Computed properties of Cd2MgZnS2Se2 (Pm)

This crystal was derived from CdZnSSe (Pm; itself made from CdS by substitution) by replacing 50% of the Zn by Mg in an ordered pattern.

How was it computed?
Structure relaxed by r2SCAN in our DFT code. Also run on that structure: the hybrid HSE06 (VASP). Relaxed separately: PBEsol (our DFT code).

Computing times, on virtual CPUs of a shared AMD EPYC server
Method | k-points | One run
r2SCAN (our DFT code) | 4×6×4 | 65 s on 1 CPU
PBEsol (our DFT code) | 4×6×4 | 44 s on 1 CPU
r2SCAN+D3(BJ) (our DFT code) | 4×6×4 | 48 s on 1 CPU
HSE06 (VASP) | 2×3×2 | not given
DD-r2SCANH (VASP) | 2×3×2 | not given
One run is the wall time to compute the 8-atom cell from scratch, at fixed geometry with those k-points, plus any analysis of its bands, orbitals and charges, which differs between methods. One run of DD-r2SCANH (VASP) leaves out the run for its permittivity.

The formation energy's elemental references include the S8 molecule.

Where are the atoms?
{"space_group": "Pm (No. 6)", "abc_angstrom": [6.704, 4.122, 7.191], "angles": [90, 90.03, 90], "sites": [["S", "1b", 0.1124, 0.5, 0.8434], ["S", "1a", 0.1374, 0, 0.3228], ["Mg", "1b", 0.013, 0.5, 0.1714], ["Zn", "1a", 0.487, 0, 0.3296], ["Se", "1b", 0.624, 0.5, 0.1857], ["Se", "1a", 0.6158, 0, 0.6475], ["Cd", "1b", 0.4918, 0.5, 0.8406], ["Cd", "1a", 0.0107, 0, 0.659]]}

What does the calculation predict?
Property | r2SCAN | HSE06 | PBEsol
Band gap (eV) | 1.80 | 2.33 | 1.22
Formation energy (eV/atom) | −1.012 | n/a | −0.814
Volume per atom (Å³) | 24.84 | n/a | 24.37
Mean static permittivity | 8.6 | n/a | n/a

In r2SCAN the gap is direct; the valence edge is mainly Se p. The hybrid DD-r2SCANH in the program VASP disagrees on the band gap, giving 2.92 eV. SCAN+rVV10 in the program VASP has no result, as its relaxation didn't settle in 14 steps.

What is known of its stability?
At 0 K, r2SCAN finds no imaginary vibration at the zone centre. Its r2SCAN energy of mixing from CdZnSSe and CdMgSSe in the Pm structure is −10 meV/atom.